Relaxed structures: Zr5Al2Sb

In Zr5Al2Sb, one Sb atom in 4 was replaced by Sn, Pb or Bi. All runs used one cell of 32 atoms, in which the atoms and the lattice relaxed.

Zr5Al2Sb (Fmmm), relaxed in r2SCAN (VASP):
{"group": "Fmmm", "cell": {"a": 10.382, "b": 10.384, "c": 12.581}, "sites": [["Al", "8g", 0.1316, 0, 0.5], ["Al", "8h", 0, 0.1317, 0], ["Sb", "8f", 0.25, 0.25, 0.25], ["Zr", "8e", 0.25, 0.25, 0], ["Zr", "16m", 0, 0.1602, 0.3486], ["Zr", "16n", 0.1601, 0, 0.1514]]}

Zr5Al2Sb (Fmmm), relaxed in PBEsol (VASP):
{"group": "Fmmm", "cell": {"a": 10.302, "b": 10.304, "c": 12.415}, "sites": [["Al", "8g", 0.1324, 0, 0.5], ["Al", "8h", 0, 0.1325, 0], ["Sb", "8f", 0.25, 0.25, 0.25], ["Zr", "8e", 0.25, 0.25, 0], ["Zr", "16m", 0, 0.1599, 0.3472], ["Zr", "16n", 0.1597, 0, 0.1529]]}

Sn substituting for Sb in Zr5Al2Sb (Fmmm), 1 in 4, relaxed in r2SCAN (VASP):
{"group": "C222", "cell": {"a": 10.392, "b": 12.577, "c": 10.398}, "sites": [["Al", "4k", 0.25, 0.25, 0.6183], ["Al", "4k", 0.25, 0.25, 0.8819], ["Al", "8l", 0.1182, 0.2501, 0.25], ["Sb", "2a", 0, 0, 0], ["Sb", "2c", 0, 0.5, 0.5], ["Sb", "2d", 0, 0, 0.5], ["Sn", "2b", 0, 0.5, 0], ["Zr", "4g", 0, 0.25, 0], ["Zr", "4h", 0, 0.25, 0.5], ["Zr", "8l", 0.09, 0.0987, 0.7496], ["Zr", "8l", 0.0903, 0.4016, 0.7497], ["Zr", "8l", 0.2498, 0.0988, 0.4102], ["Zr", "8l", 0.2499, 0.0984, 0.0905]]}

Sn substituting for Sb in Zr5Al2Sb (Fmmm), 1 in 4, relaxed in PBEsol (VASP):
{"group": "C222", "cell": {"a": 10.316, "b": 12.406, "c": 10.318}, "sites": [["Al", "4k", 0.25, 0.25, 0.6174], ["Al", "4k", 0.25, 0.25, 0.8829], ["Al", "8l", 0.1173, 0.2502, 0.25], ["Sb", "2a", 0, 0, 0], ["Sb", "2c", 0, 0.5, 0.5], ["Sb", "2d", 0, 0, 0.5], ["Sn", "2b", 0, 0.5, 0], ["Zr", "4g", 0, 0.2499, 0], ["Zr", "4h", 0, 0.2501, 0.5], ["Zr", "8l", 0.0904, 0.0972, 0.7497], ["Zr", "8l", 0.0907, 0.4032, 0.7497], ["Zr", "8l", 0.2498, 0.0972, 0.4097], ["Zr", "8l", 0.2498, 0.0968, 0.0908]]}

Pb substituting for Sb in Zr5Al2Sb (Fmmm), 1 in 4, relaxed in r2SCAN (VASP):
{"group": "C222", "cell": {"a": 10.398, "b": 12.602, "c": 10.405}, "sites": [["Al", "4k", 0.25, 0.25, 0.6176], ["Al", "4k", 0.25, 0.25, 0.8817], ["Al", "8l", 0.118, 0.2505, 0.25], ["Pb", "2b", 0, 0.5, 0], ["Sb", "2a", 0, 0, 0], ["Sb", "2c", 0, 0.5, 0.5], ["Sb", "2d", 0, 0, 0.5], ["Zr", "4g", 0, 0.2489, 0], ["Zr", "4h", 0, 0.25, 0.5], ["Zr", "8l", 0.0897, 0.099, 0.7495], ["Zr", "8l", 0.0907, 0.4012, 0.7478], ["Zr", "8l", 0.2481, 0.0992, 0.0907], ["Zr", "8l", 0.2497, 0.0986, 0.4099]]}

Pb substituting for Sb in Zr5Al2Sb (Fmmm), 1 in 4, relaxed in PBEsol (VASP):
{"group": "C222", "cell": {"a": 10.323, "b": 12.427, "c": 10.326}, "sites": [["Al", "4k", 0.25, 0.25, 0.6167], ["Al", "4k", 0.25, 0.25, 0.8826], ["Al", "8l", 0.1171, 0.2506, 0.25], ["Pb", "2b", 0, 0.5, 0], ["Sb", "2a", 0, 0, 0], ["Sb", "2c", 0, 0.5, 0.5], ["Sb", "2d", 0, 0, 0.5], ["Zr", "4g", 0, 0.2488, 0], ["Zr", "4h", 0, 0.25, 0.5], ["Zr", "8l", 0.0902, 0.0975, 0.7495], ["Zr", "8l", 0.0912, 0.4028, 0.7478], ["Zr", "8l", 0.248, 0.0976, 0.091], ["Zr", "8l", 0.2497, 0.097, 0.4094]]}

Bi substituting for Sb in Zr5Al2Sb (Fmmm), 1 in 4, relaxed in r2SCAN (VASP):
{"group": "C222", "cell": {"a": 10.396, "b": 12.611, "c": 10.398}, "sites": [["Al", "4k", 0.25, 0.25, 0.6173], ["Al", "4k", 0.25, 0.25, 0.8815], ["Al", "8l", 0.1181, 0.2507, 0.2502], ["Bi", "2b", 0, 0.5, 0], ["Sb", "2a", 0, 0, 0], ["Sb", "2c", 0, 0.5, 0.5], ["Sb", "2d", 0, 0, 0.5], ["Zr", "4g", 0, 0.2487, 0], ["Zr", "4h", 0, 0.2499, 0.5], ["Zr", "8l", 0.0893, 0.0992, 0.7499], ["Zr", "8l", 0.0906, 0.4008, 0.747], ["Zr", "8l", 0.247, 0.0996, 0.0904], ["Zr", "8l", 0.2498, 0.0983, 0.4098]]}

Bi substituting for Sb in Zr5Al2Sb (Fmmm), 1 in 4, relaxed in PBEsol (VASP):
{"group": "C222", "cell": {"a": 10.319, "b": 12.439, "c": 10.321}, "sites": [["Al", "4k", 0.25, 0.25, 0.6165], ["Al", "4k", 0.25, 0.25, 0.8823], ["Al", "8l", 0.1171, 0.2507, 0.2502], ["Bi", "2b", 0, 0.5, 0], ["Sb", "2a", 0, 0, 0], ["Sb", "2c", 0, 0.5, 0.5], ["Sb", "2d", 0, 0, 0.5], ["Zr", "4g", 0, 0.2485, 0], ["Zr", "4h", 0, 0.2499, 0.5], ["Zr", "8l", 0.09, 0.0975, 0.7499], ["Zr", "8l", 0.0912, 0.4024, 0.747], ["Zr", "8l", 0.247, 0.0982, 0.0907], ["Zr", "8l", 0.2499, 0.097, 0.4096]]}
